Mg3Cu4S5Se2 (R3m)

This crystal was modelled from Mg3Zn4S5Se2 (R3m; itself made from ZnS by substitution) by replacing Zn by Cu.

Method
r2SCAN: meta-GGA DFT, gave the structure
PBEsol: plane-wave DFT, relaxed for itself
MACE-MPA-0: machine-learned potential, relaxed for itself

Computing times, on virtual CPUs of a shared AMD EPYC server
Method | k-points | One run
r2SCAN | 9×9×9 | 5 min on 2 CPUs
PBEsol | 9×9×9 | 3.3 min on 2 CPUs
HSE06 | 5×5×5 | 2.8 min on 8 CPUs
MACE-MPA-0 | n/a | under 1 s on 1 CPU
One run is the wall time to compute the 14-atom cell from scratch, at fixed geometry with those k-points, plus any analysis of its bands, orbitals and charges, which differs between methods.

The formation energy's elemental references include the S8 molecule. The density of states is a broadened average over interpolated bands, and can be 20% or more from the value at the Fermi level itself.

Structure
The crystal is trigonal (R3m). Its primitive cell in fractional coordinates:
a, b, c = 3.831, 3.831, 22.519 Å; α, β, γ = 94.88°, 90°, 60°
Mg 0.0059 0.9882 0.9823
Mg 0.5241 0.9518 0.4277
Mg 0.2842 0.4315 0.1473
S 0.0423 0.9153 0.873
S 0.7516 0.4968 0.7453
S 0.4611 0.0777 0.6166
S 0.5603 0.8793 0.319
S 0.9376 0.1248 0.1873
Cu 0.7178 0.5644 0.8466
Cu 0.4277 0.1446 0.7169
Cu 0.8046 0.3908 0.5861
Cu 0.9034 0.1933 0.2899
Se 0.8401 0.3198 0.4797
Se 0.3225 0.3549 0.0324

Stability
At 0 K, r2SCAN finds no imaginary vibration at the zone centre.

Properties
Property | Method and value
Formation energy (eV/atom) | r2SCAN gives −0.718, PBEsol gives −0.578, MACE-MPA-0 gives −0.575
Volume per atom (Å³) | r2SCAN gives 20.35, PBEsol gives 19.89, MACE-MPA-0 gives 21.22
Bulk modulus (GPa) | MACE-MPA-0 gives 56
Density of states within 0.4 eV of E_F (states/eV per atom) | r2SCAN gives 0.71, PBEsol gives 0.69

It has no band gap in r2SCAN, and the states at the Fermi level are mainly S p and Cu d.